Crystal record: PrAgGa2Al (I-4m2)

This crystal was derived from LaAgGa2Al (I-4m2) by replacing La by Pr.

Method
Structure relaxed by PBEsol in a DFT program. Relaxed separately: the machine-learned potential PET-OMat-S and r2SCAN.

Computing times, on virtual CPUs of a shared AMD EPYC server
Method | k-points | One run
PBEsol | 10×10×10 | 2.8 min on 2 CPUs
r2SCAN | 10×10×10 | 81 s on 4 CPUs
PET-OMat-S | n/a | under 1 s on 1 CPU
One run is the wall time to compute the 5-atom cell from scratch, at fixed geometry with those k-points, plus any analysis of its bands, orbitals and charges, which differs between methods.

PBEsol: Without U the 4f levels lie too near the Fermi level. r2SCAN: Without U the 4f levels lie too near the Fermi level. The density of states is a broadened average over interpolated bands, and can be 20% or more from the value at the Fermi level itself. The spins were started parallel, and another order may lie lower.

Structure
The crystal is tetragonal, I-4m2 (No. 119), with a = 4.181 Å, c = 11.042 Å. Its sites are Al 2d (1/2, 0, 1/4); Ga 4e (0, 0, 0.3897); Ag 2c (0, 1/2, 1/4); Pr 2a (0, 0, 0).

Properties
Property | PBEsol | PET-OMat-S | r2SCAN
Formation energy (eV/atom) | −0.473 | −0.492 | −0.566
Spin moment per atom (μB) | 0.44 | n/a | 0.46
Volume per atom (Å³) | 19.30 | 20.34 | 20.09
Bulk modulus (GPa) | n/a | 75 | n/a
Density of states at E_F (states/eV per atom) | 1.70 | n/a | 0.94

It has no band gap in PBEsol, and the states at the Fermi level are mainly Pr f.

Stability
At 0 K, PET-OMat-S finds no imaginary vibration in a supercell of 40 atoms.